Relaxed structures: CoNiCu2

The amount of Ga in CoNiCu2 was varied, by putting it in place of one Ni atom (next to 3 Co, 3 Cu and 6 Ni) in cells of 32 and 16 atoms. In each cell the atoms and the lattice relaxed.

CoNiCu2 (P3m1), spin-polarized, relaxed in r2SCAN:
{"group": "P3m1", "cell": {"a": 2.486, "c": 16.435}, "sites": [["Co", "1a", 0, 0, 0.4378], ["Co", "1c", "2/3", "1/3", 0.556], ["Cu", "1a", 0, 0, 0.1891], ["Cu", "1a", 0, 0, 0.6846], ["Cu", "1a", 0, 0, 0.9398], ["Cu", "1c", "2/3", "1/3", 0.8122], ["Ni", "1c", "2/3", "1/3", 0.0645], ["Ni", "1c", "2/3", "1/3", 0.316]]}

CoNiCu2 (P3m1), spin-polarized, relaxed in r2SCAN+rVV10:
{"group": "P3m1", "cell": {"a": 2.477, "c": 16.367}, "sites": [["Co", "1a", 0, 0, 0.4378], ["Co", "1c", "2/3", "1/3", 0.5562], ["Cu", "1a", 0, 0, 0.189], ["Cu", "1a", 0, 0, 0.6847], ["Cu", "1a", 0, 0, 0.9397], ["Cu", "1c", "2/3", "1/3", 0.8122], ["Ni", "1c", "2/3", "1/3", 0.0644], ["Ni", "1c", "2/3", "1/3", 0.3158]]}

Ga substituting for Ni (next to 3 Co, 3 Cu and 6 Ni) in CoNiCu2 (P3m1), 12.5% Ga, spin-polarized, relaxed in r2SCAN:
{"group": "P3m1", "cell": {"a": 4.987, "c": 16.466}, "sites": [["Co", "1a", 0, 0, 0.5574], ["Co", "1c", "2/3", "1/3", 0.4389], ["Co", "3d", 0, 0.5, 0.5573], ["Co", "3d", 0.1672, 0.3345, 0.4402], ["Cu", "1a", 0, 0, 0.8122], ["Cu", "1c", "2/3", "1/3", 0.1882], ["Cu", "1c", "2/3", "1/3", 0.6851], ["Cu", "1c", "2/3", "1/3", 0.9391], ["Cu", "3d", 0.1667, 0.3334, 0.6851], ["Cu", "3d", 0.1667, 0.3334, 0.9393], ["Cu", "3d", 0.1681, 0.3363, 0.1874], ["Cu", "3d", 0.5, 0, 0.8122], ["Ga", "1a", 0, 0, 0.3131], ["Ni", "1a", 0, 0, 0.0633], ["Ni", "3d", 0.5003, 0.0006, 0.0634], ["Ni", "3d", 0.5004, 0.0009, 0.3159]]}

Ga substituting for Ni (next to 3 Co, 3 Cu and 6 Ni) in CoNiCu2 (P3m1), 12.5% Ga, spin-polarized, relaxed in PBEsol:
{"group": "P3m1", "cell": {"a": 4.961, "c": 16.376}, "sites": [["Co", "1a", 0, 0, 0.5571], ["Co", "1c", "2/3", "1/3", 0.4387], ["Co", "3d", 0.0001, 0.5, 0.5571], ["Co", "3d", 0.1679, 0.3357, 0.4406], ["Cu", "1a", 0, 0, 0.8118], ["Cu", "1c", "2/3", "1/3", 0.189], ["Cu", "1c", "2/3", "1/3", 0.684], ["Cu", "1c", "2/3", "1/3", 0.9391], ["Cu", "3d", 0, 0.5, 0.8118], ["Cu", "3d", 0.1667, 0.3334, 0.684], ["Cu", "3d", 0.1668, 0.3335, 0.9393], ["Cu", "3d", 0.1681, 0.3361, 0.1879], ["Ga", "1a", 0, 0, 0.3146], ["Ni", "1a", 0, 0, 0.0637], ["Ni", "3d", 0.5002, 0.0004, 0.3164], ["Ni", "3d", 0.5003, 0.0007, 0.0636]]}

Ga substituting for Ni (next to 3 Co, 3 Cu and 6 Ni) in CoNiCu2 (P3m1), 12.5% Ga, spin-polarized, relaxed in r2SCAN+rVV10:
{"group": "P3m1", "cell": {"a": 4.968, "c": 16.398}, "sites": [["Co", "1a", 0, 0, 0.5576], ["Co", "1c", "2/3", "1/3", 0.4389], ["Co", "3d", 0.1672, 0.3344, 0.4402], ["Co", "3d", 0.5, 0, 0.5575], ["Cu", "1a", 0, 0, 0.8122], ["Cu", "1c", "2/3", "1/3", 0.1882], ["Cu", "1c", "2/3", "1/3", 0.6852], ["Cu", "1c", "2/3", "1/3", 0.939], ["Cu", "3d", 0.1667, 0.3334, 0.6852], ["Cu", "3d", 0.1667, 0.3334, 0.9392], ["Cu", "3d", 0.1681, 0.3363, 0.1874], ["Cu", "3d", 0.5, 0, 0.8123], ["Ga", "1a", 0, 0, 0.313], ["Ni", "1a", 0, 0, 0.0633], ["Ni", "3d", 0.5003, 0.0006, 0.0633], ["Ni", "3d", 0.5004, 0.0008, 0.3158]]}

Ga substituting for Ni (next to 3 Co, 3 Cu and 6 Ni) in CoNiCu2 (P3m1), 25% Ga, spin-polarized, relaxed in r2SCAN (doubtful):
16
Lattice="2.5205 0 0 -1.2603 2.1828 0 0 0 32.8108" pbc="T T T"
Ni 0 1.455 0.973
Cu 1.26 0.728 3.009
Ga 0 1.455 5.162
Co 1.26 0.728 7.283
Co 0 1.455 9.21
Cu 1.26 0.728 11.302
Cu 0 1.455 13.379
Cu 1.26 0.728 15.457
Ni 0 1.455 17.49
Cu 1.26 0.728 19.523
Ni 0 1.455 21.59
Co 1.26 0.728 23.578
Co 0 1.455 25.504
Cu 1.26 0.728 27.597
Cu 0 1.455 29.675
Cu 1.26 0.728 31.75

Ga substituting for Ni (next to 3 Co, 3 Cu and 6 Ni) in CoNiCu2 (P3m1), 25% Ga, spin-polarized, relaxed in PBEsol:
16
Lattice="2.508 0 0 -1.254 2.172 0 0 0 32.5414" pbc="T T T"
Ni 0 1.448 0.978
Cu 1.254 0.724 3.007
Ga 0 1.448 5.154
Co 1.254 0.724 7.219
Co 0 1.448 9.117
Cu 1.254 0.724 11.179
Cu 0 1.448 13.256
Cu 1.254 0.724 15.328
Ni 0 1.448 17.349
Cu 1.254 0.724 19.375
Ni 0 1.448 21.423
Co 1.254 0.724 23.381
Co 0 1.448 25.289
Cu 1.254 0.724 27.351
Cu 0 1.448 29.428
Cu 1.254 0.724 31.498

Ga substituting for Ni (next to 3 Co, 3 Cu and 6 Ni) in CoNiCu2 (P3m1), 25% Ga, spin-polarized, relaxed in r2SCAN+rVV10:
16
Lattice="2.5107 0 0 -1.2554 2.1744 0 0 0 32.6753" pbc="T T T"
Ni 0 1.45 0.969
Cu 1.255 0.725 2.997
Ga 0 1.45 5.14
Co 1.255 0.725 7.252
Co 0 1.45 9.175
Cu 1.255 0.725 11.257
Cu 0 1.45 13.324
Cu 1.255 0.725 15.392
Ni 0 1.45 17.417
Cu 1.255 0.725 19.442
Ni 0 1.45 21.499
Co 1.255 0.725 23.48
Co 0 1.45 25.402
Cu 1.255 0.725 27.485
Cu 0 1.45 29.554
Cu 1.255 0.725 31.619

Ga substituting for Ni (next to 3 Co, 3 Cu and 6 Ni) in CoNiCu2 (P3m1), 25% Ga, spin-polarized, relaxed in HSE06 (doubtful: the cells may be in different spin or electronic states, so their differences needn't come from the stated change):
16
Lattice="2.579 0 0 -1.2895 2.2335 0 0 0 33.6127" pbc="T T T"
Ni 0 1.489 0.997
Cu 1.29 0.744 3.115
Ga 0 1.489 5.28
Co 1.29 0.744 7.391
Co 0 1.489 9.463
Cu 1.29 0.744 11.596
Cu 0 1.489 13.716
Cu 1.29 0.744 15.818
Ni 0 1.489 17.91
Cu 1.29 0.744 20.01
Ni 0 1.489 22.125
Co 1.29 0.744 24.163
Co 0 1.489 26.122
Cu 1.29 0.744 28.286
Cu 0 1.489 30.399
Cu 1.29 0.744 32.511
